Crystal record: InB2Al2P5 (C2221)

This crystal was built from InGa2Al2P5 (I-4m2; itself made from GaP by substitution) by rearranging the Al and In atoms into a pattern of space group C2221, then replacing Ga by B.

Method
Structure relaxed by r2SCAN in the program VASP. Also run on that structure: the hybrid HSE06 (VASP). Relaxed separately: PBEsol (VASP).

Computing times, on virtual CPUs of a shared Intel Xeon server
Method | k-points | One run
r2SCAN (VASP) | 6×6×6 | 2.4 min on 12 CPUs
PBEsol (VASP) | 6×6×6 | 2.5 min on 6 CPUs
HSE06 (VASP) | 3×3×3 | 7.2 min on 16 CPUs
One run is the wall time to compute the 20-atom cell from scratch, at fixed geometry with those k-points, plus any analysis of its bands, orbitals and charges, which differs between methods.

The formation energy's elemental references include orthorhombic P.

Structure
{"space_group": "C2221 (No. 20)", "abc_angstrom": [5.09, 27.059, 5.099], "angles": [90, 90, 90], "sites": [["Al", "4b", 0, 0.0584, 0.25], ["In", "4b", 0, 0.4439, 0.25], ["P", "8c", 0.2485, 0.3045, 0.0032], ["P", "8c", 0.2435, 0.1161, 0.0115], ["P", "4a", 0.7839, 0, 0], ["B", "4b", 0, 0.1553, 0.75], ["B", "4b", 0, 0.6558, 0.25], ["Al", "4b", 0, 0.2493, 0.25]]}

Al has 4 P at 2.31 to 2.33 Å; In has 4 P at 2.45 to 2.47 Å; B has 4 P at 2.08 to 2.11 Å.

Properties
Band gap (eV): r2SCAN gives 0.80, HSE06 gives 1.27, PBEsol gives 0.40
Formation energy (eV/atom): r2SCAN gives −0.260, PBEsol gives −0.158
Volume per atom (Å³): r2SCAN gives 17.56, PBEsol gives 17.36
Harmonic-mean electron mass (m_e): r2SCAN gives 0.414
Harmonic-mean hole mass (m_e): r2SCAN gives 0.33

In r2SCAN the gap is direct; the valence edge is mainly P p; the conduction edge is mainly B p and P s.

Stability
At 0 K, the machine-learned potential SevenNet-0 finds no imaginary vibration in a supercell of 80 atoms.